Relaxed structures: Sn2SiSe4

In Sn2SiSe4, a fraction x of the Se atoms was replaced by S. Every composition used one cell of 7 atoms with 4 of these sites, and the atoms and the lattice relaxed.

Sn2SiSe4 (Cm), unstable to distortion according to a learned potential, relaxed in PBEsol (GPAW):
{"group": "Cm", "cell": {"a": 9.459, "b": 7.616, "c": 6.35, "beta": 119.57}, "sites": [["Se", "2a", 0.1685, 0.5, 0.926], ["Se", "2a", 0.3829, 0, 0.177], ["Se", "4b", 0.2445, 0.2407, 0.5237], ["Si", "2a", 0.1331, 0.5, 0.5362], ["Sn", "4b", 0.0028, 0.2236, 0.0095]]}

Sn2SiSe4 (Cm), unstable to distortion according to a learned potential, relaxed in r2SCAN (VASP):
{"group": "Cm", "cell": {"a": 9.997, "b": 7.762, "c": 6.431, "beta": 119.6}, "sites": [["Se", "2a", 0.1511, 0.5, 0.9105], ["Se", "2a", 0.4026, 0, 0.1893], ["Se", "4b", 0.2456, 0.2457, 0.5368], ["Si", "2a", 0.1388, 0.5, 0.5417], ["Sn", "4b", 0.4977, 0.2702, 0.9952]]}

Sn2SiSe3S (Cm), relaxed in PBEsol (GPAW):
{"group": "Cm", "cell": {"a": 9.349, "b": 7.604, "c": 6.175, "beta": 117.83}, "sites": [["S", "2a", 0.1562, 0.5, 0.9121], ["Se", "2a", 0.3878, 0, 0.1833], ["Se", "4b", 0.2417, 0.2382, 0.5292], ["Si", "2a", 0.1337, 0.5, 0.5461], ["Sn", "4b", 0.0091, 0.228, 0.0028]]}

Sn2SiSe3S (Cm), relaxed in r2SCAN (VASP):
{"group": "Cm", "cell": {"a": 9.888, "b": 7.777, "c": 6.26, "beta": 117.76}, "sites": [["S", "2a", 0.1352, 0.5, 0.8919], ["Se", "2a", 0.4084, 0, 0.1971], ["Se", "4b", 0.2452, 0.2448, 0.5439], ["Si", "2a", 0.1401, 0.5, 0.5515], ["Sn", "4b", 0.0025, 0.2341, 0.9886]]}

Sn2SiSe2S2 (Cm), relaxed in PBEsol (GPAW):
{"group": "Cm", "cell": {"a": 9.387, "b": 7.559, "c": 6.265, "beta": 121.42}, "sites": [["S", "4b", 0.2416, 0.2577, 0.5208], ["Se", "2a", 0.1738, 0.5, 0.9321], ["Se", "2a", 0.3734, 0, 0.1646], ["Si", "2a", 0.1344, 0.5, 0.5335], ["Sn", "4b", 0.0072, 0.2225, 0.0168]]}

Sn2SiSe2S2 (Cm), relaxed in r2SCAN (VASP):
{"group": "Cm", "cell": {"a": 9.799, "b": 7.678, "c": 6.308, "beta": 121.53}, "sites": [["S", "4b", 0.2391, 0.2624, 0.5259], ["Se", "2a", 0.163, 0.5, 0.9224], ["Se", "2a", 0.3868, 0, 0.171], ["Si", "2a", 0.1371, 0.5, 0.5362], ["Sn", "4b", 0.007, 0.2279, 0.0121]]}

Sn2SiSeS3 (Cm), relaxed in PBEsol (GPAW):
{"group": "Cm", "cell": {"a": 9.224, "b": 7.52, "c": 6.084, "beta": 119.61}, "sites": [["S", "2a", 0.1633, 0.5, 0.9191], ["S", "4b", 0.2397, 0.2556, 0.5232], ["Se", "2a", 0.3761, 0, 0.1717], ["Si", "2a", 0.1347, 0.5, 0.5432], ["Sn", "4b", 0.0128, 0.2261, 0.0127]]}

Sn2SiSeS3 (Cm), relaxed in r2SCAN (VASP):
{"group": "Cm", "cell": {"a": 9.643, "b": 7.648, "c": 6.213, "beta": 119.69}, "sites": [["S", "2a", 0.1422, 0.5, 0.8974], ["S", "4b", 0.2459, 0.2598, 0.5436], ["Se", "2a", 0.397, 0, 0.1857], ["Si", "2a", 0.1424, 0.5, 0.5505], ["Sn", "4b", 0.0029, 0.2307, 0.9924]]}

Sn2SiS4 (Cm), relaxed in PBEsol (GPAW) (doubtful: it relaxed to a cell whose proportions differ from the given one's by over 8%):
{"group": "Cm", "cell": {"a": 9.08, "b": 7.455, "c": 6.032, "beta": 118.95}, "sites": [["S", "2a", 0.1594, 0.5, 0.9129], ["S", "2a", 0.3899, 0, 0.1837], ["S", "4b", 0.2404, 0.2534, 0.5202], ["Si", "2a", 0.1313, 0.5, 0.534], ["Sn", "4b", 0.0089, 0.227, 0.0173]]}

Sn2SiS4 (Cm), relaxed in r2SCAN (VASP):
{"group": "Cm", "cell": {"a": 9.633, "b": 7.706, "c": 5.975, "beta": 116.93}, "sites": [["S", "2a", 0.1507, 0.5, 0.9045], ["S", "2a", 0.4032, 0, 0.1978], ["S", "4b", 0.2292, 0.2639, 0.5033], ["Si", "2a", 0.1291, 0.5, 0.5297], ["Sn", "4b", 0.0189, 0.2383, 0.0335]]}
